Relaxed structures: HfNbSnS6

In HfNbSnS6, every Hf atom was replaced by Ti or Zr. Each began in the structure of HfNbSnS6, and the atoms and the lattice relaxed within its symmetry.

TiNbSnS6 (P-31c), relaxed in r2SCAN+D3(BJ) (VASP):
{"group": "P-31c", "cell": {"a": 6.178, "c": 11.437}, "sites": [["Nb", "2d", "1/3", "2/3", 0.75], ["S", "12i", 0.014, 0.3305, 0.8736], ["Sn", "2c", "1/3", "2/3", 0.25], ["Ti", "2a", 0, 0, 0.25]]}

TiNbSnS6 (P-31c), relaxed in rev-vdW-DF2 (VASP):
{"group": "P-31c", "cell": {"a": 6.191, "c": 11.321}, "sites": [["Nb", "2d", "1/3", "2/3", 0.75], ["S", "12i", 0.0184, 0.3305, 0.8765], ["Sn", "2c", "1/3", "2/3", 0.25], ["Ti", "2a", 0, 0, 0.25]]}

ZrNbSnS6 (P-31c), relaxed in rev-vdW-DF2 (VASP):
{"group": "P-31c", "cell": {"a": 6.331, "c": 11.425}, "sites": [["Nb", "2d", "1/3", "2/3", 0.75], ["S", "12i", 0.0193, 0.3444, 0.8769], ["Sn", "2c", "1/3", "2/3", 0.25], ["Zr", "2a", 0, 0, 0.25]]}

TiNbSnS6 (P-31c), held on the lattice of HfNbSnS6, relaxed in r2SCAN+D3(BJ) (VASP):
{"group": "P-31c", "cell": {"a": 6.293, "c": 11.559}, "sites": [["Nb", "2d", "1/3", "2/3", 0.75], ["S", "12i", 0.0153, 0.3311, 0.8701], ["Sn", "2c", "1/3", "2/3", 0.25], ["Ti", "2a", 0, 0, 0.25]]}

TiNbSnS6 (P-31c), held on the lattice of HfNbSnS6, relaxed in rev-vdW-DF2 (VASP):
{"group": "P-31c", "cell": {"a": 6.307, "c": 11.444}, "sites": [["Nb", "2d", "1/3", "2/3", 0.75], ["S", "12i", 0.0196, 0.331, 0.8729], ["Sn", "2c", "1/3", "2/3", 0.25], ["Ti", "2a", 0, 0, 0.25]]}
